Relaxed structures: Ge4Si

In Ge4Si, one Ge atom in 40 (site 1 of 5) was replaced by P or Bi. All runs used one cell of 50 atoms, in which the atoms and the lattice relaxed.

Ge4Si (I-4m2), relaxed in PBE (GPAW):
{"group": "I-4m2", "cell": {"a": 4.031, "c": 28.52}, "sites": [["Ge", "2a", 0, 0, 0], ["Ge", "2d", 0, 0.5, 0.75], ["Ge", "4e", 0, 0, 0.1991], ["Ge", "4e", 0, 0, 0.4028], ["Ge", "4f", 0, 0.5, 0.1482], ["Si", "4f", 0, 0.5, 0.5487]]}

Ge4Si (I-4m2), relaxed in RPBE (VASP):
{"group": "I-4m2", "cell": {"a": 4.071, "c": 28.81}, "sites": [["Ge", "2b", 0, 0, 0.5], ["Ge", "2d", 0, 0.5, 0.75], ["Ge", "4e", 0, 0, 0.102], ["Ge", "4f", 0, 0.5, 0.1531], ["Ge", "4f", 0, 0.5, 0.551], ["Si", "4e", 0, 0, 0.2986]]}

P substituting for Ge (site 1 of 5) in Ge4Si (I-4m2), 1 in 40, relaxed in PBE (GPAW):
{"group": "I-4", "cell": {"a": 9.026, "c": 28.411}, "sites": [["Ge", "2c", 0, 0.5, 0.25], ["Ge", "4e", 0, 0, 0.1993], ["Ge", "4e", 0, 0, 0.403], ["Ge", "4f", 0, 0.5, 0.647], ["Ge", "8g", 0.0975, 0.2988, 0.0965], ["Ge", "8g", 0.0985, 0.3, 0.3012], ["Ge", "8g", 0.0994, 0.3005, 0.6987], ["Ge", "8g", 0.1001, 0.7998, 0.7499], ["Ge", "8g", 0.1003, 0.7999, 0.1485], ["Ge", "8g", 0.1015, 0.2978, 0.9036], ["Ge", "8g", 0.1018, 0.8, 0.3525], ["Ge", "8g", 0.1024, 0.3, 0.4994], ["P", "2a", 0, 0, 0], ["Si", "4f", 0, 0.5, 0.0485], ["Si", "8g", 0.0977, 0.7995, 0.5487], ["Si", "8g", 0.0978, 0.8046, 0.9525]]}

P substituting for Ge (site 1 of 5) in Ge4Si (I-4m2), 1 in 40, relaxed in RPBE (VASP):
{"group": "I-4", "cell": {"a": 9.113, "c": 28.699}, "sites": [["Ge", "2c", 0, 0.5, 0.25], ["Ge", "4e", 0, 0, 0.1991], ["Ge", "4e", 0, 0, 0.4034], ["Ge", "4f", 0, 0.5, 0.6467], ["Ge", "8g", 0.0974, 0.2987, 0.0961], ["Ge", "8g", 0.0986, 0.3, 0.3013], ["Ge", "8g", 0.0994, 0.3005, 0.6986], ["Ge", "8g", 0.1001, 0.7998, 0.7499], ["Ge", "8g", 0.1003, 0.7999, 0.1482], ["Ge", "8g", 0.1015, 0.2977, 0.904], ["Ge", "8g", 0.1018, 0.8, 0.3527], ["Ge", "8g", 0.1022, 0.3, 0.4994], ["P", "2a", 0, 0, 0], ["Si", "4f", 0, 0.5, 0.0484], ["Si", "8g", 0.0976, 0.8049, 0.9528], ["Si", "8g", 0.0979, 0.7996, 0.5485]]}

P substituting for Ge (site 1 of 5) in Ge4Si (I-4m2), 1 in 40, relaxed in LDA (CP2K):
{"group": "I-4", "cell": {"a": 8.758, "c": 27.626}, "sites": [["Ge", "2c", 0, 0.5, 0.25], ["Ge", "4e", 0, 0, 0.1995], ["Ge", "4e", 0, 0, 0.4023], ["Ge", "4f", 0, 0.5, 0.6475], ["Ge", "8g", 0.0976, 0.2989, 0.0972], ["Ge", "8g", 0.0986, 0.3, 0.3009], ["Ge", "8g", 0.0993, 0.3005, 0.699], ["Ge", "8g", 0.1001, 0.7998, 0.7499], ["Ge", "8g", 0.1003, 0.7998, 0.1489], ["Ge", "8g", 0.1015, 0.298, 0.9029], ["Ge", "8g", 0.1017, 0.8, 0.352], ["Ge", "8g", 0.1023, 0.2999, 0.4995], ["P", "2a", 0, 0, 0], ["Si", "4f", 0, 0.5, 0.0489], ["Si", "8g", 0.0976, 0.7996, 0.549], ["Si", "8g", 0.0982, 0.8036, 0.9519]]}

Bi substituting for Ge (site 1 of 5) in Ge4Si (I-4m2), 1 in 40, relaxed in PBE (GPAW):
{"group": "I-4", "cell": {"a": 9.082, "c": 28.644}, "sites": [["Bi", "2a", 0, 0, 0], ["Ge", "2c", 0, 0.5, 0.25], ["Ge", "4e", 0, 0, 0.1995], ["Ge", "4e", 0, 0, 0.4027], ["Ge", "4f", 0, 0.5, 0.6497], ["Ge", "8g", 0.0945, 0.2983, 0.4996], ["Ge", "8g", 0.0978, 0.8009, 0.3509], ["Ge", "8g", 0.0996, 0.8009, 0.1487], ["Ge", "8g", 0.1001, 0.7999, 0.75], ["Ge", "8g", 0.1004, 0.3039, 0.0986], ["Ge", "8g", 0.1009, 0.2992, 0.6995], ["Ge", "8g", 0.1011, 0.3001, 0.3005], ["Ge", "8g", 0.1022, 0.3032, 0.9015], ["Si", "4f", 0, 0.5, 0.0486], ["Si", "8g", 0.1017, 0.8013, 0.5489], ["Si", "8g", 0.1093, 0.781, 0.9466]]}

Bi substituting for Ge (site 1 of 5) in Ge4Si (I-4m2), 1 in 40, relaxed in RPBE (VASP):
{"group": "I-4", "cell": {"a": 9.175, "c": 28.94}, "sites": [["Bi", "2a", 0, 0, 0], ["Ge", "2c", 0, 0.5, 0.25], ["Ge", "4e", 0, 0, 0.1994], ["Ge", "4e", 0, 0, 0.403], ["Ge", "4f", 0, 0.5, 0.6495], ["Ge", "8g", 0.0944, 0.2983, 0.4996], ["Ge", "8g", 0.0978, 0.8009, 0.3512], ["Ge", "8g", 0.0995, 0.8009, 0.1485], ["Ge", "8g", 0.1001, 0.7999, 0.75], ["Ge", "8g", 0.1006, 0.3039, 0.0983], ["Ge", "8g", 0.1009, 0.2993, 0.6994], ["Ge", "8g", 0.1012, 0.3001, 0.3007], ["Ge", "8g", 0.1021, 0.3031, 0.9018], ["Si", "4f", 0, 0.5, 0.0485], ["Si", "8g", 0.1018, 0.8013, 0.5487], ["Si", "8g", 0.1095, 0.7808, 0.9467]]}

Bi substituting for Ge (site 1 of 5) in Ge4Si (I-4m2), 1 in 40, relaxed in MS2 (VASP):
{"group": "I-4", "cell": {"a": 8.947, "c": 28.288}, "sites": [["Bi", "2a", 0, 0, 0], ["Ge", "2c", 0, 0.5, 0.25], ["Ge", "4e", 0, 0, 0.1995], ["Ge", "4e", 0, 0, 0.4026], ["Ge", "4f", 0, 0.5, 0.6498], ["Ge", "8g", 0.0944, 0.2985, 0.4997], ["Ge", "8g", 0.0976, 0.8008, 0.3508], ["Ge", "8g", 0.0998, 0.8008, 0.1488], ["Ge", "8g", 0.1001, 0.7998, 0.75], ["Ge", "8g", 0.1002, 0.3041, 0.0988], ["Ge", "8g", 0.1009, 0.2993, 0.6996], ["Ge", "8g", 0.1012, 0.3, 0.3004], ["Ge", "8g", 0.1023, 0.3033, 0.9013], ["Si", "4f", 0, 0.5, 0.0488], ["Si", "8g", 0.102, 0.8012, 0.5489], ["Si", "8g", 0.1098, 0.7802, 0.9462]]}

Bi substituting for Ge (site 1 of 5) in Ge4Si (I-4m2), 1 in 40, relaxed in LDA (CP2K):
{"group": "I-4", "cell": {"a": 8.803, "c": 27.877}, "sites": [["Bi", "2a", 0, 0, 0], ["Ge", "2c", 0, 0.5, 0.25], ["Ge", "4e", 0, 0, 0.1997], ["Ge", "4e", 0, 0, 0.402], ["Ge", "4f", 0, 0.5, 0.6501], ["Ge", "8g", 0.0946, 0.2984, 0.4996], ["Ge", "8g", 0.0977, 0.8007, 0.3505], ["Ge", "8g", 0.0999, 0.8006, 0.1491], ["Ge", "8g", 0.1, 0.7999, 0.75], ["Ge", "8g", 0.1, 0.3041, 0.0993], ["Ge", "8g", 0.1009, 0.2993, 0.6998], ["Ge", "8g", 0.1011, 0.2999, 0.3002], ["Ge", "8g", 0.1024, 0.3033, 0.9008], ["Si", "4f", 0, 0.5, 0.0491], ["Si", "8g", 0.1017, 0.8012, 0.5493], ["Si", "8g", 0.1099, 0.7802, 0.9458]]}
